Relaxed structures: BiSn

A uniaxial stress strained BiSn along [110]. Positive strain is tensile. The atoms and the rest of the lattice relaxed, so that the only stress is the imposed one.

BiSn (Fm-3m), -1% uniaxial strain along [110], relaxed in PBE (Quantum ESPRESSO):
{"group": "Immm", "cell": {"a": 4.46, "b": 4.542, "c": 6.373}, "sites": [["Bi", "2b", 0, 0.5, 0.5], ["Sn", "2d", 0, 0.5, 0]]}

BiSn (Fm-3m), +1% uniaxial strain along [110], relaxed in PBE (Quantum ESPRESSO):
{"group": "Immm", "cell": {"a": 4.466, "b": 4.55, "c": 6.371}, "sites": [["Bi", "2b", 0, 0.5, 0.5], ["Sn", "2d", 0, 0.5, 0]]}

BiSn (Fm-3m), +2% uniaxial strain along [110], relaxed in PBE (Quantum ESPRESSO):
{"group": "Immm", "cell": {"a": 4.429, "b": 4.595, "c": 6.375}, "sites": [["Bi", "2b", 0, 0.5, 0.5], ["Sn", "2d", 0, 0.5, 0]]}

BiSn (Fm-3m), +2% uniaxial strain along [110], other dimensions held, relaxed in PBE (Quantum ESPRESSO):
{"group": "Immm", "cell": {"a": 4.505, "b": 4.595, "c": 6.371}, "sites": [["Bi", "2d", 0, 0.5, 0], ["Sn", "2b", 0, 0.5, 0.5]]}
